Relaxed structures: ScSb

Biaxial strain was applied to ScSb in the (110) plane. Positive strain is tensile. The atoms and the rest of the lattice relaxed, so that the only stress is the imposed one.

ScSb (Fm-3m), -1% biaxial strain in the (110) plane, relaxed in PBEsol (our DFT code):
{"group": "Immm", "cell": {"a": 4.063, "b": 4.136, "c": 5.746}, "sites": [["Sb", "2c", 0, 0, 0.5], ["Sc", "2a", 0, 0, 0]]}

ScSb (Fm-3m), -1% biaxial strain in the (110) plane, relaxed in PBE (GPAW):
{"group": "Immm", "cell": {"a": 4.115, "b": 4.189, "c": 5.819}, "sites": [["Sb", "2c", 0, 0, 0.5], ["Sc", "2a", 0, 0, 0]]}

ScSb (Fm-3m), -0.5% biaxial strain in the (110) plane, relaxed in PBEsol (our DFT code):
{"group": "Immm", "cell": {"a": 4.083, "b": 4.12, "c": 5.775}, "sites": [["Sb", "2c", 0, 0, 0.5], ["Sc", "2a", 0, 0, 0]]}

ScSb (Fm-3m), -0.5% biaxial strain in the (110) plane, relaxed in PBE (GPAW):
{"group": "Immm", "cell": {"a": 4.136, "b": 4.172, "c": 5.849}, "sites": [["Sb", "2c", 0, 0, 0.5], ["Sc", "2a", 0, 0, 0]]}

ScSb (Fm-3m), +0.5% biaxial strain in the (110) plane, relaxed in PBEsol (our DFT code):
{"group": "Immm", "cell": {"a": 4.088, "b": 4.124, "c": 5.833}, "sites": [["Sb", "2c", 0, 0, 0.5], ["Sc", "2a", 0, 0, 0]]}

ScSb (Fm-3m), +0.5% biaxial strain in the (110) plane, relaxed in PBE (GPAW):
{"group": "Immm", "cell": {"a": 4.14, "b": 4.177, "c": 5.908}, "sites": [["Sb", "2c", 0, 0, 0.5], ["Sc", "2a", 0, 0, 0]]}

ScSb (Fm-3m), +1% biaxial strain in the (110) plane, relaxed in PBEsol (our DFT code):
{"group": "Immm", "cell": {"a": 4.071, "b": 4.145, "c": 5.862}, "sites": [["Sb", "2c", 0, 0, 0.5], ["Sc", "2a", 0, 0, 0]]}

ScSb (Fm-3m), +1% biaxial strain in the (110) plane, relaxed in PBE (GPAW):
{"group": "Immm", "cell": {"a": 4.124, "b": 4.198, "c": 5.937}, "sites": [["Sb", "2c", 0, 0, 0.5], ["Sc", "2a", 0, 0, 0]]}

ScSb (Fm-3m), +1% biaxial strain in the (110) plane, relaxed in r2SCAN (our DFT code):
{"group": "Immm", "cell": {"a": 4.13, "b": 4.201, "c": 5.941}, "sites": [["Sb", "2c", 0, 0, 0.5], ["Sc", "2a", 0, 0, 0]]}

ScSb (Fm-3m), +1% biaxial strain in the (110) plane, other dimensions held, relaxed in PBEsol (our DFT code):
{"group": "Immm", "cell": {"a": 4.104, "b": 4.145, "c": 5.862}, "sites": [["Sb", "2c", 0, 0, 0.5], ["Sc", "2a", 0, 0, 0]]}

ScSb (Fm-3m), +1% biaxial strain in the (110) plane, other dimensions held, relaxed in PBE (GPAW):
{"group": "Immm", "cell": {"a": 4.156, "b": 4.198, "c": 5.937}, "sites": [["Sb", "2c", 0, 0, 0.5], ["Sc", "2a", 0, 0, 0]]}
